Relaxed structures: TiVO4

A uniaxial stress strained TiVO4 along [001]. Positive strain is tensile. Indices refer to the conventional cell of the ordered crystal (Cmmm). On the tetragonal axes of the simpler crystal in which Ti and V aren't told apart, [001] is of the type <001>. The atoms and the rest of the lattice relaxed, so that the only stress is the imposed one.

TiVO4 (Cmmm), -1% uniaxial strain along [001], spin-polarized, relaxed in PBEsol (Quantum ESPRESSO):
{"group": "Cmmm", "cell": {"a": 6.461, "b": 6.522, "c": 2.846}, "sites": [["O", "4g", 0.2, 0, 0], ["O", "4j", 0, 0.3064, 0.5], ["Ti", "2d", 0, 0, 0.5], ["V", "2b", 0, 0.5, 0]]}

TiVO4 (Cmmm), -0.5% uniaxial strain along [001], spin-polarized, relaxed in PBEsol (Quantum ESPRESSO):
{"group": "Cmmm", "cell": {"a": 6.451, "b": 6.511, "c": 2.86}, "sites": [["O", "4g", 0.1998, 0, 0], ["O", "4j", 0, 0.3065, 0.5], ["Ti", "2d", 0, 0, 0.5], ["V", "2b", 0, 0.5, 0]]}

TiVO4 (Cmmm), +0.5% uniaxial strain along [001], spin-polarized, relaxed in PBEsol (Quantum ESPRESSO):
{"group": "Cmmm", "cell": {"a": 6.43, "b": 6.491, "c": 2.889}, "sites": [["O", "4g", 0.1995, 0, 0], ["O", "4j", 0, 0.3068, 0.5], ["Ti", "2d", 0, 0, 0.5], ["V", "2b", 0, 0.5, 0]]}

TiVO4 (Cmmm), +1% uniaxial strain along [001], spin-polarized, relaxed in PBEsol (Quantum ESPRESSO):
{"group": "Cmmm", "cell": {"a": 6.419, "b": 6.48, "c": 2.903}, "sites": [["O", "4g", 0.1993, 0, 0], ["O", "4j", 0, 0.3069, 0.5], ["Ti", "2d", 0, 0, 0.5], ["V", "2b", 0, 0.5, 0]]}

TiVO4 (Cmmm), +1% uniaxial strain along [001], other dimensions held, spin-polarized, relaxed in PBEsol (Quantum ESPRESSO):
{"group": "Cmmm", "cell": {"a": 6.44, "b": 6.501, "c": 2.903}, "sites": [["O", "4g", 0.1991, 0, 0], ["O", "4j", 0, 0.3072, 0.5], ["Ti", "2d", 0, 0, 0.5], ["V", "2b", 0, 0.5, 0]]}
